Relaxed structures: Mg2CdO3

In Mg2CdO3, a fraction x of the Cd atoms was replaced by Zn. Every composition used one cell of 12 atoms with 2 of these sites, and the atoms and the lattice relaxed.

Mg2CdO3 (Immm), relaxed in r2SCAN+D3(BJ) (our DFT code):
{"group": "Immm", "cell": {"a": 3.068, "b": 4.421, "c": 9.339}, "sites": [["Cd", "2a", 0, 0, 0], ["Mg", "4i", 0, 0, 0.3316], ["O", "2d", 0, 0.5, 0], ["O", "4j", 0, 0.5, 0.3147]]}

Mg2CdO3 (Immm), relaxed in HSE06 (VASP):
{"group": "Immm", "cell": {"a": 3.083, "b": 4.448, "c": 9.375}, "sites": [["Cd", "2a", 0, 0, 0], ["Mg", "4i", 0, 0, 0.3311], ["O", "2d", 0, 0.5, 0], ["O", "4j", 0, 0.5, 0.3146]]}

Mg2CdO3 (Immm), relaxed in LDA (SIESTA):
{"group": "Immm", "cell": {"a": 3.066, "b": 4.405, "c": 9.301}, "sites": [["Cd", "2a", 0, 0, 0], ["Mg", "4i", 0, 0, 0.3321], ["O", "2d", 0, 0.5, 0], ["O", "4j", 0, 0.5, 0.3155]]}

Mg4ZnCdO6 (C2/m), relaxed in r2SCAN (our DFT code):
{"group": "C2/m", "cell": {"a": 5.274, "b": 9.211, "c": 5.269, "beta": 109.22}, "sites": [["Cd", "2d", 0, 0.5, 0.5], ["Mg", "4g", 0, 0.3319, 0], ["Mg", "4h", 0, 0.167, 0.5], ["O", "4i", 0.2365, 0, 0.7649], ["O", "8j", 0.2428, 0.1787, 0.2466], ["Zn", "2a", 0, 0, 0]]}

Mg4ZnCdO6 (C2/m), relaxed in OFR2 (VASP):
{"group": "C2/m", "cell": {"a": 5.266, "b": 9.198, "c": 5.262, "beta": 109.22}, "sites": [["Cd", "2d", 0, 0.5, 0.5], ["Mg", "4g", 0, 0.3322, 0], ["Mg", "4h", 0, 0.167, 0.5], ["O", "4i", 0.2364, 0, 0.7652], ["O", "8j", 0.2428, 0.1794, 0.2465], ["Zn", "2a", 0, 0, 0]]}

Mg4ZnCdO6 (C2/m), relaxed in r2SCAN+D3(BJ) (our DFT code):
{"group": "C2/m", "cell": {"a": 5.251, "b": 9.168, "c": 5.246, "beta": 109.26}, "sites": [["Cd", "2d", 0, 0.5, 0.5], ["Mg", "4g", 0, 0.3322, 0], ["Mg", "4h", 0, 0.1669, 0.5], ["O", "4i", 0.2366, 0, 0.7649], ["O", "8j", 0.2426, 0.1788, 0.2465], ["Zn", "2a", 0, 0, 0]]}

Mg4ZnCdO6 (C2/m), relaxed in HSE06 (VASP):
{"group": "C2/m", "cell": {"a": 5.279, "b": 9.209, "c": 5.274, "beta": 109.3}, "sites": [["Cd", "2d", 0, 0.5, 0.5], ["Mg", "4g", 0, 0.3317, 0], ["Mg", "4h", 0, 0.1672, 0.5], ["O", "4i", 0.2372, 0, 0.7646], ["O", "8j", 0.2425, 0.1789, 0.2467], ["Zn", "2a", 0, 0, 0]]}

Mg4ZnCdO6 (C2/m), relaxed in LDA (SIESTA):
{"group": "C2/m", "cell": {"a": 5.242, "b": 9.123, "c": 5.236, "beta": 109.3}, "sites": [["Cd", "2d", 0, 0.5, 0.5], ["Mg", "4g", 0, 0.3328, 0], ["Mg", "4h", 0, 0.1663, 0.5], ["O", "4i", 0.2366, 0, 0.7649], ["O", "8j", 0.2419, 0.1777, 0.2458], ["Zn", "2a", 0, 0, 0]]}

Mg2ZnO3 (Immm), relaxed in OFR2 (VASP):
{"group": "Immm", "cell": {"a": 2.989, "b": 4.217, "c": 8.951}, "sites": [["Mg", "4i", 0, 0, 0.3344], ["O", "2d", 0, 0.5, 0], ["O", "4j", 0, 0.5, 0.3288], ["Zn", "2a", 0, 0, 0]]}

Mg2ZnO3 (Immm), relaxed in r2SCAN+D3(BJ) (our DFT code):
{"group": "Immm", "cell": {"a": 2.978, "b": 4.204, "c": 8.923}, "sites": [["Mg", "4i", 0, 0, 0.3342], ["O", "2d", 0, 0.5, 0], ["O", "4j", 0, 0.5, 0.3293], ["Zn", "2a", 0, 0, 0]]}

Mg2ZnO3 (Immm), relaxed in LDA (SIESTA):
{"group": "Immm", "cell": {"a": 2.969, "b": 4.192, "c": 8.88}, "sites": [["Mg", "4i", 0, 0, 0.3346], ["O", "2d", 0, 0.5, 0], ["O", "4j", 0, 0.5, 0.3304], ["Zn", "2a", 0, 0, 0]]}
